Relaxed structures: WSSe

Sheets with different numbers of (0001) layers were taken from layered WSSe, stacked as in the bulk. Each sheet stands free in vacuum, and its atoms and in-plane lattice relaxed.

A sheet of WSSe (P3m1), 3 layers, relaxed in PBE+D3(BJ) (VASP):
9
Lattice="3.2179 0 0 -1.6089 2.7868 0 0 0 28.6567" pbc="T T F"
Se 1.609 0.929 6.482
W 0 0 8.204
S 1.609 0.929 9.746
Se 0 0 12.728
W 1.609 0.929 14.448
S 0 0 15.988
S 1.609 0.929 18.913
W 0 0 20.454
Se 1.609 0.929 22.176
